Relaxed structures: In3AlNAs3

In In3AlNAs3, every In atom was replaced by Ga or Sb. Each began in the structure of In3AlNAs3, and the atoms and the lattice relaxed within its symmetry.

In3AlNAs3 (Cm), relaxed in PBEsol (our DFT code):
{"group": "Cm", "cell": {"a": 13.354, "b": 4.039, "c": 6.937, "beta": 99.91}, "sites": [["Al", "2a", 0.4487, 0.5, 0.2665], ["As", "2a", 0.2512, 0, 0.7675], ["As", "2a", 0.2605, 0.5, 0.2322], ["As", "2a", 0.4929, 0, 0.4809], ["In", "2a", 0.1605, 0, 0.0675], ["In", "2a", 0.192, 0.5, 0.5527], ["In", "2a", 0.4488, 0, 0.86], ["N", "2a", 0.4954, 0.5, 0.0227]]}

In3AlNAs3 (Cm), relaxed in MS-PBEl (VASP):
{"group": "Cm", "cell": {"a": 13.451, "b": 4.087, "c": 6.987, "beta": 99.87}, "sites": [["Al", "2a", 0.4482, 0.5, 0.2658], ["As", "2a", 0.2505, 0, 0.7672], ["As", "2a", 0.2601, 0.5, 0.2338], ["As", "2a", 0.4935, 0, 0.4783], ["In", "2a", 0.1616, 0, 0.0695], ["In", "2a", 0.1922, 0.5, 0.5546], ["In", "2a", 0.4482, 0, 0.8571], ["N", "2a", 0.4956, 0.5, 0.0237]]}

In3AlNAs3 (Cm), relaxed in HSEsol (our DFT code):
{"group": "Cm", "cell": {"a": 13.258, "b": 4.015, "c": 6.892, "beta": 99.89}, "sites": [["Al", "2a", 0.4479, 0.5, 0.2659], ["As", "2a", 0.2513, 0, 0.7678], ["As", "2a", 0.2595, 0.5, 0.2327], ["As", "2a", 0.4938, 0, 0.4813], ["In", "2a", 0.1607, 0, 0.0676], ["In", "2a", 0.1929, 0.5, 0.5542], ["In", "2a", 0.4483, 0, 0.8584], ["N", "2a", 0.4955, 0.5, 0.0222]]}

In3AlNAs3 (Cm), relaxed in LDA (CP2K):
{"group": "Cm", "cell": {"a": 13.271, "b": 4.012, "c": 6.89, "beta": 99.93}, "sites": [["Al", "2a", 0.4486, 0.5, 0.2669], ["As", "2a", 0.2512, 0, 0.7673], ["As", "2a", 0.2606, 0.5, 0.2323], ["As", "2a", 0.4927, 0, 0.4806], ["In", "2a", 0.1607, 0, 0.0674], ["In", "2a", 0.1919, 0.5, 0.5527], ["In", "2a", 0.4489, 0, 0.8595], ["N", "2a", 0.4952, 0.5, 0.0234]]}

Ga3AlNAs3 (Cm), relaxed in PBEsol (our DFT code):
{"group": "Cm", "cell": {"a": 12.557, "b": 3.815, "c": 6.561, "beta": 100.61}, "sites": [["Al", "2a", 0.447, 0.5, 0.2651], ["As", "2a", 0, 0.5, 0.5004], ["As", "2a", 0.2476, 0.5, 0.2312], ["As", "2a", 0.2534, 0, 0.77], ["Ga", "2a", 0.157, 0, 0.0569], ["Ga", "2a", 0.1966, 0.5, 0.561], ["Ga", "2a", 0.4501, 0, 0.858], ["N", "2a", 0.4982, 0.5, 0.0075]]}

Ga3AlNAs3 (Cm), relaxed in r2SCAN (our DFT code):
{"group": "Cm", "cell": {"a": 12.563, "b": 3.825, "c": 6.568, "beta": 100.53}, "sites": [["Al", "2a", 0.0535, 0, 0.7342], ["As", "2a", 0.2468, 0.5, 0.2313], ["As", "2a", 0.2528, 0, 0.7681], ["As", "2a", 0.4995, 0, 0.5006], ["Ga", "2a", 0.0504, 0.5, 0.1444], ["Ga", "2a", 0.3033, 0, 0.4385], ["Ga", "2a", 0.3423, 0.5, 0.9426], ["N", "2a", 0.0014, 0, 0.9905]]}

Ga3AlNAs3 (Cm), relaxed in HSEsol (our DFT code):
{"group": "Cm", "cell": {"a": 12.486, "b": 3.789, "c": 6.523, "beta": 100.56}, "sites": [["Al", "2a", 0.4465, 0.5, 0.2649], ["As", "2a", 0.0005, 0.5, 0.5003], ["As", "2a", 0.2471, 0.5, 0.2317], ["As", "2a", 0.2537, 0, 0.7702], ["Ga", "2a", 0.1571, 0, 0.057], ["Ga", "2a", 0.197, 0.5, 0.5619], ["Ga", "2a", 0.4499, 0, 0.8565], ["N", "2a", 0.4983, 0.5, 0.0075]]}

Ga3AlNAs3 (Cm), relaxed in HSE06 (our DFT code):
{"group": "Cm", "cell": {"a": 12.584, "b": 3.825, "c": 6.576, "beta": 100.51}, "sites": [["Al", "2a", 0.4466, 0.5, 0.2649], ["As", "2a", 0.0005, 0.5, 0.499], ["As", "2a", 0.2475, 0.5, 0.2318], ["As", "2a", 0.2533, 0, 0.7697], ["Ga", "2a", 0.1573, 0, 0.058], ["Ga", "2a", 0.1968, 0.5, 0.5616], ["Ga", "2a", 0.4495, 0, 0.856], ["N", "2a", 0.4985, 0.5, 0.0089]]}

Ga3AlNAs3 (Cm), relaxed in LDA (CP2K):
{"group": "Cm", "cell": {"a": 12.475, "b": 3.79, "c": 6.516, "beta": 100.54}, "sites": [["Al", "2a", 0.4469, 0.5, 0.2657], ["As", "2a", 0, 0.5, 0.4997], ["As", "2a", 0.2479, 0.5, 0.2311], ["As", "2a", 0.2532, 0, 0.7696], ["Ga", "2a", 0.1574, 0, 0.0572], ["Ga", "2a", 0.1966, 0.5, 0.5609], ["Ga", "2a", 0.4498, 0, 0.8576], ["N", "2a", 0.4981, 0.5, 0.0083]]}

Sb3AlNAs3 (Cm), relaxed in MS-PBEl (VASP):
{"group": "Cm", "cell": {"a": 15.893, "b": 3.88, "c": 6.494, "beta": 90.15}, "sites": [["Al", "2a", 0.4277, 0.5, 0.2412], ["As", "2a", 0.266, 0.5, 0.2772], ["As", "2a", 0.2854, 0, 0.78], ["As", "2a", 0.4866, 0, 0.4165], ["N", "2a", 0.4374, 0.5, 0.9555], ["Sb", "2a", 0.1775, 0, 0.0982], ["Sb", "2a", 0.1847, 0.5, 0.6316], ["Sb", "2a", 0.4848, 0, 0.8498]]}

Sb3AlNAs3 (Cm), relaxed in r2SCAN (our DFT code) (doubtful: it relaxed to a cell whose proportions differ from the given one's by over 8%):
{"group": "Cm", "cell": {"a": 16.836, "b": 3.817, "c": 6.486, "beta": 90.02}, "sites": [["Al", "2a", 0.4245, 0.5, 0.7564], ["As", "2a", 0.2699, 0.5, 0.7299], ["As", "2a", 0.2818, 0, 0.2214], ["As", "2a", 0.472, 0, 0.5721], ["N", "2a", 0.4414, 0.5, 0.0385], ["Sb", "2a", 0.1831, 0, 0.9001], ["Sb", "2a", 0.1906, 0.5, 0.3813], ["Sb", "2a", 0.4868, 0, 0.1504]]}

Sb3AlNAs3 (Cm), relaxed in HSEsol (our DFT code):
{"group": "Cm", "cell": {"a": 15.895, "b": 3.796, "c": 6.407, "beta": 90.26}, "sites": [["Al", "2a", 0.4262, 0.5, 0.2418], ["As", "2a", 0.2657, 0.5, 0.2728], ["As", "2a", 0.2857, 0, 0.7824], ["As", "2a", 0.4828, 0, 0.422], ["N", "2a", 0.438, 0.5, 0.9555], ["Sb", "2a", 0.1767, 0, 0.0971], ["Sb", "2a", 0.1882, 0.5, 0.6273], ["Sb", "2a", 0.4866, 0, 0.8512]]}

Sb3AlNAs3 (Cm), relaxed in HSE06 (our DFT code) (doubtful: it relaxed to a cell whose proportions differ from the given one's by over 8%):
{"group": "Cm", "cell": {"a": 16.845, "b": 3.797, "c": 6.453, "beta": 90.19}, "sites": [["Al", "2a", 0.4244, 0.5, 0.2448], ["As", "2a", 0.2689, 0.5, 0.2689], ["As", "2a", 0.282, 0, 0.7771], ["As", "2a", 0.4735, 0, 0.4301], ["N", "2a", 0.4408, 0.5, 0.9617], ["Sb", "2a", 0.1828, 0, 0.0963], ["Sb", "2a", 0.1904, 0.5, 0.6179], ["Sb", "2a", 0.4872, 0, 0.8531]]}

Sb3AlNAs3 (Cm), relaxed in LDA (CP2K):
{"group": "Cm", "cell": {"a": 15.304, "b": 3.852, "c": 6.446, "beta": 90.75}, "sites": [["Al", "2a", 0.4294, 0.5, 0.2385], ["As", "2a", 0.2662, 0.5, 0.2792], ["As", "2a", 0.2872, 0, 0.7865], ["As", "2a", 0.491, 0, 0.4113], ["N", "2a", 0.4332, 0.5, 0.9533], ["Sb", "2a", 0.1742, 0, 0.1018], ["Sb", "2a", 0.1855, 0.5, 0.632], ["Sb", "2a", 0.4833, 0, 0.8474]]}

Sb3AlNAs3 (Cm), held on the lattice of In3AlNAs3, relaxed in PBEsol (our DFT code):
{"group": "Cm", "cell": {"a": 13.354, "b": 4.039, "c": 6.937, "beta": 99.91}, "sites": [["Al", "2a", 0.4648, 0.5, 0.2212], ["As", "2a", 0.2755, 0, 0.8008], ["As", "2a", 0.2794, 0.5, 0.2828], ["As", "2a", 0.4787, 0, 0.431], ["N", "2a", 0.424, 0.5, 0.9528], ["Sb", "2a", 0.1651, 0, 0.1051], ["Sb", "2a", 0.1814, 0.5, 0.5869], ["Sb", "2a", 0.4812, 0, 0.8694]]}

Sb3AlNAs3 (Cm), held on the lattice of In3AlNAs3, relaxed in r2SCAN (our DFT code):
{"group": "Cm", "cell": {"a": 13.375, "b": 4.058, "c": 6.962, "beta": 99.85}, "sites": [["Al", "2a", 0.4644, 0.5, 0.2306], ["As", "2a", 0.2732, 0, 0.7952], ["As", "2a", 0.2776, 0.5, 0.2709], ["As", "2a", 0.4851, 0, 0.4361], ["N", "2a", 0.4258, 0.5, 0.9646], ["Sb", "2a", 0.1613, 0, 0.1036], ["Sb", "2a", 0.1864, 0.5, 0.578], ["Sb", "2a", 0.4762, 0, 0.8711]]}

Sb3AlNAs3 (Cm), held on the lattice of In3AlNAs3, relaxed in HSEsol (our DFT code):
{"group": "Cm", "cell": {"a": 13.259, "b": 4.015, "c": 6.892, "beta": 99.89}, "sites": [["Al", "2a", 0.4681, 0.5, 0.2351], ["As", "2a", 0.2718, 0, 0.7911], ["As", "2a", 0.2774, 0.5, 0.2612], ["As", "2a", 0.4879, 0, 0.4478], ["N", "2a", 0.4229, 0.5, 0.9681], ["Sb", "2a", 0.1584, 0, 0.1017], ["Sb", "2a", 0.1888, 0.5, 0.5697], ["Sb", "2a", 0.4747, 0, 0.8753]]}

Sb3AlNAs3 (Cm), held on the lattice of In3AlNAs3, relaxed in HSE06 (our DFT code):
{"group": "Cm", "cell": {"a": 13.367, "b": 4.053, "c": 6.955, "beta": 99.82}, "sites": [["Al", "2a", 0.4694, 0.5, 0.2392], ["As", "2a", 0.2694, 0, 0.787], ["As", "2a", 0.2776, 0.5, 0.2559], ["As", "2a", 0.4902, 0, 0.4503], ["N", "2a", 0.4236, 0.5, 0.9742], ["Sb", "2a", 0.1578, 0, 0.1025], ["Sb", "2a", 0.1902, 0.5, 0.5638], ["Sb", "2a", 0.4718, 0, 0.8771]]}

Sb3AlNAs3 (Cm), held on the lattice of In3AlNAs3, relaxed in LDA (CP2K):
{"group": "Cm", "cell": {"a": 13.271, "b": 4.012, "c": 6.89, "beta": 99.93}, "sites": [["Al", "2a", 0.4666, 0.5, 0.2215], ["As", "2a", 0.2748, 0, 0.8005], ["As", "2a", 0.2806, 0.5, 0.2836], ["As", "2a", 0.4783, 0, 0.4294], ["N", "2a", 0.4222, 0.5, 0.9552], ["Sb", "2a", 0.1654, 0, 0.1072], ["Sb", "2a", 0.1817, 0.5, 0.5864], ["Sb", "2a", 0.4803, 0, 0.8663]]}
